Computed properties of Au2Cu2In3Sn (Pmm2)

The starting structure is that of Au4In3Sn (Pmm2), with 1/2 of the Au replaced by Cu in one ordered arrangement.

How was it computed?
The geometry is from PBE (420 eV cutoff) under symmetry constraints. Values from the machine-learned potential SevenNet-0 and r2SCAN follow a separate relaxation.

Computing times, on virtual CPUs of a shared Intel Xeon (Granite Rapids) server
Method | k-points | One run
PBE | 11×10×4 | 3.9 min on 2 CPUs
r2SCAN | 11×10×4 | 2.6 min on 2 CPUs
SevenNet-0 | n/a | under 1 s on 1 CPU
One run is the wall time to compute the 8-atom cell from scratch, at fixed geometry with those k-points, plus any analysis of its bands, orbitals and charges, which differs between methods.

The density of states is a broadened average over interpolated bands, and can be 20% or more from the value at the Fermi level itself. PBE: This metal's phonons change too much with the k-mesh or smearing to give. The k-mesh alone can make changes of about 3% in the density of states, so its trend here is hardly resolved.

What does the calculation predict?
Formation energy (eV/atom): PBE gives −0.085, SevenNet-0 gives −0.093, r2SCAN gives −0.092
Volume per atom (Å³): PBE gives 20.30, SevenNet-0 gives 20.18, r2SCAN gives 19.52
Bulk modulus (GPa): SevenNet-0 gives 65
Density of states at E_F (states/eV per atom): PBE gives 0.33, r2SCAN gives 0.30

It has no band gap in PBE.

What is known of its stability?
At 0 K, PBE finds it unstable against strain.

Where are the atoms?
data_Au2Cu2In3Sn
_symmetry_space_group_name_H-M 'Pmm2'
_symmetry_Int_Tables_number 25
_cell_length_a 3.717
_cell_length_b 4.214
_cell_length_c 10.369
_cell_angle_alpha 90
_cell_angle_beta 90
_cell_angle_gamma 90
loop_
_atom_site_label
_atom_site_fract_x
_atom_site_fract_y
_atom_site_fract_z
Cu1 0 0.5 0.5701
Cu2 0 0 0.4277
In1 0 0.5 0.8345
In2 0 0 0.1618
In3 0.5 0 0.6347
Sn1 0.5 0.5 0.3692
Au1 0.5 0.5 0.0933
Au2 0.5 0 0.9086